Relaxed structures: NbP

In strained NbP, one P atom in 18 (site 1 of 2) was replaced by Si or Se. All runs used one cell of 36 atoms, in which the atoms and the lattice normal to the strained plane relaxed.

NbP (Imm2), under +0.75% of biaxial strain in the (100) plane, relaxed in PBEsol (GPAW):
{"group": "Imm2", "cell": {"a": 3.3, "b": 3.344, "c": 11.369}, "sites": [["Nb", "2a", 0, 0, 0.5002], ["Nb", "2b", 0, 0.5, 0.2497], ["P", "2a", 0, 0, 0.0829], ["P", "2b", 0, 0.5, 0.8324]]}

Si substituting for P (site 1 of 2) in NbP (Imm2), under +0.75% of biaxial strain in the (100) plane, 1 in 18, relaxed in PBEsol (GPAW):
{"group": "Imm2", "cell": {"a": 9.905, "b": 10.033, "c": 11.369}, "sites": [["Nb", "2a", 0, 0, 0.9157], ["Nb", "2b", 0, 0.5, 0.1662], ["Nb", "4c", 0.1661, 0.5, 0.4167], ["Nb", "4c", 0.1668, 0, 0.6669], ["Nb", "4d", 0, 0.166, 0.167], ["Nb", "4d", 0, 0.331, 0.9181], ["Nb", "8e", 0.1669, 0.1666, 0.4164], ["Nb", "8e", 0.1689, 0.3304, 0.6663], ["P", "2a", 0, 0, 0.4989], ["P", "4c", 0.1658, 0.5, 0.9979], ["P", "4c", 0.1686, 0, 0.2492], ["P", "4d", 0, 0.167, 0.7493], ["P", "4d", 0, 0.3333, 0.5007], ["P", "8e", 0.1655, 0.334, 0.2497], ["P", "8e", 0.1666, 0.1656, 0.999], ["Si", "2b", 0, 0.5, 0.7494]]}

Se substituting for P (site 1 of 2) in NbP (Imm2), under +0.75% of biaxial strain in the (100) plane, 1 in 18, relaxed in PBEsol (GPAW):
{"group": "Imm2", "cell": {"a": 9.915, "b": 10.033, "c": 11.369}, "sites": [["Nb", "2a", 0, 0, 0.9166], ["Nb", "2b", 0, 0.5, 0.1676], ["Nb", "4c", 0.1662, 0.5, 0.4171], ["Nb", "4c", 0.1667, 0, 0.667], ["Nb", "4d", 0, 0.1669, 0.1666], ["Nb", "4d", 0, 0.3309, 0.9189], ["Nb", "8e", 0.1671, 0.1661, 0.4163], ["Nb", "8e", 0.1693, 0.33, 0.6653], ["P", "2a", 0, 0, 0.4991], ["P", "4c", 0.1661, 0.5, 0.0003], ["P", "4c", 0.1663, 0, 0.2486], ["P", "4d", 0, 0.1664, 0.7496], ["P", "4d", 0, 0.3317, 0.4987], ["P", "8e", 0.1659, 0.3338, 0.2501], ["P", "8e", 0.1667, 0.1664, 0.9987], ["Se", "2b", 0, 0.5, 0.7485]]}
